Relaxed structures: ScPdIn2

In ScPdIn2, one In atom in 16 (12-fold site) was replaced by Sn or Pb. All runs used one cell of 32 atoms, in which the atoms and the lattice relaxed.

ScPdIn2 (C2/m), relaxed in PBEsol:
{"group": "C2/m", "cell": {"a": 6.325, "b": 6.344, "c": 8.471, "beta": 111.9}, "sites": [["In", "4e", 0.25, 0.25, 0], ["In", "4i", 0.1479, 0.5, 0.2957], ["Pd", "4h", 0, 0.2501, 0.5], ["Sc", "4i", 0.1373, 0, 0.2747]]}

ScPdIn2 (C2/m), relaxed in r2SCAN+rVV10:
{"group": "C2/m", "cell": {"a": 6.35, "b": 6.369, "c": 8.492, "beta": 111.93}, "sites": [["In", "4e", 0.25, 0.25, 0], ["In", "4i", 0.1482, 0.5, 0.2963], ["Pd", "4h", 0, 0.2501, 0.5], ["Sc", "4i", 0.1369, 0, 0.2741]]}

ScPdIn2 (C2/m), relaxed in HSE06:
{"group": "C2/m", "cell": {"a": 6.435, "b": 6.451, "c": 8.48, "beta": 112.29}, "sites": [["In", "4e", 0.25, 0.25, 0], ["In", "4i", 0.1491, 0.5, 0.2982], ["Pd", "4h", 0, 0.2502, 0.5], ["Sc", "4i", 0.138, 0, 0.2763]]}

ScPdIn2 (C2/m), relaxed in HISS:
{"group": "C2/m", "cell": {"a": 6.425, "b": 6.44, "c": 8.449, "beta": 112.34}, "sites": [["In", "4e", 0.25, 0.25, 0], ["In", "4i", 0.1489, 0.5, 0.2979], ["Pd", "4h", 0, 0.2501, 0.5], ["Sc", "4i", 0.1378, 0, 0.2759]]}

Sn substituting for In (12-fold site) in ScPdIn2 (C2/m), 1 in 16, relaxed in r2SCAN:
32
Lattice="2.2662 2.2588 -7.915 0.0061 -9.0323 0.0027 -9.064 0.0062 0.002" pbc="T T T"
In -4.5 -2.276 -7.905
In -0.024 -2.281 -7.911
Sc -6.798 -6.8 -5.772
Sc -6.796 -2.219 -5.773
Sc -2.255 -6.768 -5.734
Sc -2.26 -2.259 -5.734
In -4.52 -4.509 -5.55
In 0.005 -4.532 -5.547
In -4.519 0.007 -5.54
In -0.011 0.018 -5.538
Pd -4.539 -6.767 -3.964
Pd -6.794 -4.51 -3.997
Pd -4.535 -2.25 -3.964
Pd 0.011 -2.257 -3.985
Pd 0.005 -6.773 -3.912
Pd -2.25 -4.517 -3.945
Pd -6.806 0.006 -3.926
Pd -2.26 -0.001 -3.948
In -6.793 -6.752 -2.362
In -2.269 -6.774 -2.359
In -6.784 -2.269 -2.374
In -2.276 -2.259 -2.371
Sc -4.533 -4.516 -2.175
Sc -4.535 0.008 -2.178
Sc 0.009 -4.484 -2.137
Sc 0.001 -0.032 -2.139
In -6.764 -9.002 0.002
In -2.288 -9.007 -0.004
In -4.527 -6.771 0.003
In 0.005 -6.774 0.002
In -4.53 -2.255 0.002
Sn 0.002 -2.258 0.001

Sn substituting for In (12-fold site) in ScPdIn2 (C2/m), 1 in 16, relaxed in PBEsol:
32
Lattice="2.2424 2.2355 -7.8707 0.007 -8.9431 0.0017 -8.9736 0.007 0.0009" pbc="T T T"
In -4.458 -2.253 -7.863
In -0.023 -2.258 -7.868
Sc -6.73 -6.729 -5.736
Sc -2.233 -6.701 -5.701
Sc -6.728 -2.201 -5.738
Sc -2.238 -2.237 -5.701
In -4.477 -4.465 -5.534
In 0.005 -4.484 -5.532
In -4.476 0.006 -5.526
In -0.011 0.014 -5.525
Pd -6.727 -4.465 -3.968
Pd 0.01 -2.236 -3.955
Pd -4.492 -6.7 -3.94
Pd 0.006 -6.707 -3.899
Pd -2.229 -4.472 -3.927
Pd -4.49 -2.229 -3.939
Pd -6.738 0.007 -3.914
Pd -2.238 0 -3.93
In -6.726 -6.688 -2.335
In -2.243 -6.707 -2.333
In -6.717 -2.243 -2.344
In -2.252 -2.235 -2.343
Sc -4.487 -4.471 -2.166
Sc -4.49 0.008 -2.168
Sc 0.009 -4.443 -2.131
Sc 0.001 -0.028 -2.131
In -6.698 -8.914 0.001
In -2.263 -8.919 -0.004
In -4.482 -6.704 0.002
In 0.005 -6.707 0.001
In -4.485 -2.232 0.001
Sn 0.002 -2.236 0

Sn substituting for In (12-fold site) in ScPdIn2 (C2/m), 1 in 16, relaxed in r2SCAN+rVV10:
32
Lattice="2.2533 2.2466 -7.8777 0.0085 -8.9863 0.0025 -9.0168 0.0085 0.0014" pbc="T T T"
In -4.477 -2.264 -7.869
In -0.024 -2.27 -7.874
Sc -6.761 -6.762 -5.747
Sc -2.243 -6.733 -5.711
Sc -6.76 -2.208 -5.749
Sc -2.248 -2.246 -5.711
In -4.497 -4.486 -5.533
In 0.007 -4.506 -5.53
In -4.495 0.009 -5.523
In -0.011 0.017 -5.521
Pd -6.757 -4.487 -3.974
Pd 0.01 -2.245 -3.964
Pd -4.514 -6.731 -3.943
Pd 0.007 -6.737 -3.898
Pd -2.237 -4.493 -3.929
Pd -4.512 -2.239 -3.946
Pd -6.769 0.007 -3.912
Pd -2.247 0.001 -3.929
In -6.748 -2.255 -2.354
In -2.265 -2.247 -2.352
In -6.757 -6.718 -2.342
In -2.254 -6.738 -2.34
Sc -4.508 -4.491 -2.161
Sc -4.511 0.008 -2.164
Sc 0.01 -4.462 -2.125
Sc 0.001 -0.03 -2.126
In -6.727 -8.955 0.001
In -2.274 -8.961 -0.004
In -4.502 -6.735 0.003
In 0.006 -6.74 0.002
In -4.506 -2.242 0.001
Sn 0.002 -2.247 0.001

Sn substituting for In (12-fold site) in ScPdIn2 (C2/m), 1 in 16, relaxed in HSE06:
32
Lattice="2.2916 2.2835 -7.7881 0.0064 -9.1342 0.0018 -9.1676 0.0065 0.0014" pbc="T T T"
In -4.551 -2.3 -7.777
In -0.024 -2.308 -7.779
Sc -6.88 -6.882 -5.672
Sc -6.87 -2.237 -5.67
Sc -2.282 -6.846 -5.633
Sc -2.287 -2.287 -5.629
In -4.56 -4.555 -5.458
In -0.002 -4.605 -5.451
In -4.581 0.007 -5.449
In -0.008 0.027 -5.442
Pd -6.866 -4.55 -3.968
Pd 0.017 -2.289 -3.956
Pd -4.594 -6.842 -3.918
Pd -2.272 -4.569 -3.866
Pd -4.581 -2.271 -3.892
Pd -2.292 -0.006 -3.894
Pd 0 -6.862 -3.816
Pd -6.89 0.012 -3.83
In -2.306 -6.856 -2.326
In -6.864 -6.806 -2.333
In -6.864 -2.304 -2.344
In -2.292 -2.284 -2.337
Sc -4.585 -4.565 -2.151
Sc -4.586 0.009 -2.157
Sc 0.013 -4.529 -2.112
Sc -0.003 -0.04 -2.116
In -6.842 -9.103 -0.005
In -2.316 -9.112 -0.007
In 0.005 -6.851 0.001
In -4.579 -6.847 0.002
In -4.582 -2.28 0.001
Sn 0.002 -2.284 0

Sn substituting for In (12-fold site) in ScPdIn2 (C2/m), 1 in 16, relaxed in HISS:
32
Lattice="2.2904 2.2819 -7.7428 0.0051 -9.1269 0.0016 -9.1629 0.0051 0.001" pbc="T T T"
In -4.548 -2.3 -7.731
In -0.026 -2.307 -7.734
Sc -6.878 -6.879 -5.645
Sc -2.281 -6.841 -5.605
Sc -2.286 -2.284 -5.601
Sc -6.868 -2.235 -5.643
In -4.559 -4.553 -5.429
In -0.004 -4.602 -5.421
In -4.577 0.007 -5.419
In -0.009 0.028 -5.411
Pd -4.592 -6.838 -3.895
Pd -6.864 -4.547 -3.948
Pd -4.579 -2.27 -3.872
Pd 0.016 -2.287 -3.936
Pd -2.291 -0.007 -3.869
Pd -0.001 -6.856 -3.792
Pd -2.273 -4.565 -3.844
Pd -6.886 0.011 -3.805
In -6.861 -6.801 -2.319
In -2.306 -6.85 -2.31
In -6.861 -2.304 -2.33
In -2.293 -2.284 -2.322
Sc -4.584 -4.562 -2.135
Sc 0.013 -4.525 -2.094
Sc -4.584 0.008 -2.14
Sc -0.002 -0.041 -2.098
In -6.839 -9.096 -0.006
In -2.317 -9.104 -0.008
In -4.578 -6.843 0.002
In 0.004 -6.845 0.001
In -4.58 -2.279 0.001
Sn 0.001 -2.282 0

Pb substituting for In (12-fold site) in ScPdIn2 (C2/m), 1 in 16, relaxed in r2SCAN:
32
Lattice="2.2709 2.2644 -7.9252 0.0069 -9.0566 0.0023 -9.0838 0.0069 0.002" pbc="T T T"
In -4.498 -2.302 -7.913
Sc -6.812 -6.792 -5.76
Sc -6.818 -2.252 -5.76
Sc -2.258 -6.788 -5.74
Sc -2.258 -2.262 -5.739
In -4.528 -4.529 -5.554
In 0.002 -4.532 -5.548
In -4.507 0.012 -5.538
In -0.029 0.009 -5.531
Pd -4.546 -6.784 -3.96
Pd -6.809 -4.527 -3.992
Pd -2.257 -4.529 -3.96
Pd -4.546 -2.261 -3.993
Pd 0.007 -2.264 -3.951
Pd -6.817 0.007 -3.972
Pd 0.006 -6.787 -3.928
Pd -2.263 0.004 -3.929
In -6.804 -6.782 -2.372
In -2.275 -6.785 -2.366
In -6.78 -2.266 -2.391
In -2.302 -2.269 -2.384
Sc -4.544 -4.526 -2.18
Sc 0.01 -4.521 -2.16
Sc -4.551 0.005 -2.183
Sc 0.008 -0.005 -2.162
In -6.766 -9.007 0.003
In -2.304 -9.011 -0.007
In -4.537 -6.789 0.003
In 0.005 -6.792 0.002
In -2.307 -4.571 0.002
In -4.54 -2.261 0.002
Pb 0.002 -2.264 0.001

Pb substituting for In (12-fold site) in ScPdIn2 (C2/m), 1 in 16, relaxed in PBEsol:
32
Lattice="2.2476 2.2416 -7.8786 0.0074 -8.9686 0.0015 -8.9948 0.0074 0.0008" pbc="T T T"
In -4.457 -2.278 -7.87
Sc -6.745 -6.723 -5.722
Sc -2.238 -6.722 -5.705
Sc -6.75 -2.233 -5.722
Sc -2.238 -2.241 -5.705
In -4.486 -4.484 -5.537
In 0.002 -4.486 -5.531
In -4.467 0.01 -5.523
In -0.028 0.005 -5.517
Pd -6.743 -4.482 -3.962
Pd -4.5 -2.24 -3.964
Pd -6.75 0.008 -3.952
Pd -4.499 -6.719 -3.937
Pd 0.007 -6.721 -3.913
Pd -2.237 -4.485 -3.939
Pd 0.006 -2.243 -3.925
Pd -2.244 0.004 -3.913
In -6.716 -2.241 -2.36
In -2.277 -2.245 -2.354
In -6.738 -6.718 -2.344
In -2.25 -6.72 -2.339
Sc -4.498 -4.482 -2.171
Sc 0.009 -4.48 -2.154
Sc -4.505 0.005 -2.173
Sc 0.007 -0.002 -2.155
In -6.702 -8.921 0.002
In -2.279 -8.926 -0.005
In -4.492 -6.723 0.002
In 0.006 -6.726 0.001
In -2.282 -4.524 0.001
In -4.496 -2.238 0.001
Pb 0.002 -2.242 0

Pb substituting for In (12-fold site) in ScPdIn2 (C2/m), 1 in 16, relaxed in r2SCAN+rVV10:
32
Lattice="2.2588 2.2522 -7.884 0.0075 -9.011 0.0016 -9.0379 0.0075 0.0014" pbc="T T T"
In -4.476 -2.29 -7.873
Sc -6.778 -6.758 -5.735
Sc -2.247 -6.754 -5.714
Sc -2.248 -2.251 -5.713
Sc -6.784 -2.24 -5.735
In -4.506 -4.506 -5.535
In 0.002 -4.508 -5.529
In -4.485 0.012 -5.519
In -0.029 0.008 -5.512
Pd -6.775 -4.504 -3.97
Pd -4.523 -2.249 -3.972
Pd -6.782 0.007 -3.953
Pd 0.007 -6.752 -3.91
Pd -4.523 -6.75 -3.94
Pd -2.245 -4.507 -3.94
Pd 0.007 -2.253 -3.929
Pd -2.252 0.004 -3.91
In -6.77 -6.748 -2.351
In -6.746 -2.254 -2.37
In -2.291 -2.258 -2.363
In -2.262 -6.751 -2.345
Sc -4.521 -4.502 -2.166
Sc -4.528 0.005 -2.169
Sc 0.01 -4.499 -2.146
Sc 0.008 -0.005 -2.147
In -6.732 -8.962 0.002
In -2.292 -8.967 -0.008
In -4.513 -6.754 0.002
In 0.006 -6.758 0.001
In -2.295 -4.547 0.001
Pb 0.002 -2.253 0
In -4.517 -2.249 0.001

Pb substituting for In (12-fold site) in ScPdIn2 (C2/m), 1 in 16, relaxed in HSE06:
32
Lattice="2.2936 2.2877 -7.7975 0.0099 -9.1612 -0.0002 -9.1851 0.01 -0.0002" pbc="T T T"
In -4.55 -2.327 -7.783
In -0.036 -2.335 -7.796
Sc -6.89 -6.871 -5.661
Sc -6.896 -2.274 -5.659
Sc -2.282 -6.869 -5.639
Sc -2.282 -2.288 -5.634
In -4.574 -4.582 -5.462
In 0 -4.599 -5.455
In -4.561 0.016 -5.448
In -0.035 0.011 -5.439
Pd -4.597 -6.866 -3.903
Pd 0.007 -6.878 -3.852
Pd -6.884 -4.566 -3.946
Pd -2.28 -4.579 -3.895
Pd -4.592 -2.282 -3.94
Pd 0.015 -2.295 -3.901
Pd -6.901 0.012 -3.897
Pd -2.294 -0.001 -3.858
In -6.851 -2.294 -2.359
In -2.303 -6.862 -2.336
In -6.876 -6.846 -2.343
In -2.326 -2.299 -2.349
Sc -4.594 -4.575 -2.159
Sc -4.605 0.005 -2.164
Sc 0.014 -4.573 -2.137
Sc 0.01 -0.009 -2.139
In -6.84 -9.109 -0.002
In -2.327 -9.117 -0.015
In -4.585 -6.866 0
In 0.007 -6.871 0
In -4.59 -2.285 0
Pb 0.002 -2.29 0

Pb substituting for In (12-fold site) in ScPdIn2 (C2/m), 1 in 16, relaxed in HISS:
32
Lattice="2.2927 2.2862 -7.7546 0.0076 -9.1523 0 -9.1784 0.0076 0" pbc="T T T"
In -4.546 -2.328 -7.736
Sc -6.889 -6.868 -5.638
Sc -2.28 -6.864 -5.612
Sc -6.894 -2.272 -5.636
Sc -2.279 -2.286 -5.607
In -4.571 -4.579 -5.434
In -0.003 -4.595 -5.426
In -4.554 0.017 -5.42
In -0.036 0.014 -5.409
Pd -4.595 -6.859 -3.882
Pd -6.879 -4.564 -3.93
Pd -2.279 -4.576 -3.872
Pd -4.59 -2.278 -3.925
Pd 0.012 -2.291 -3.882
Pd -6.894 0.009 -3.873
Pd 0.005 -6.87 -3.825
Pd -2.292 -0.004 -3.83
In -2.304 -6.855 -2.321
In -6.872 -6.84 -2.329
In -6.846 -2.296 -2.346
In -2.328 -2.3 -2.335
Sc -4.594 -4.571 -2.143
Sc 0.015 -4.567 -2.117
Sc -4.603 0.004 -2.148
Sc 0.012 -0.01 -2.119
In -6.836 -9.101 -0.001
In -2.329 -9.107 -0.018
In -4.584 -6.86 0
In 0.006 -6.864 0
In -2.331 -4.62 0.001
In -4.587 -2.284 0
Pb 0.002 -2.288 0
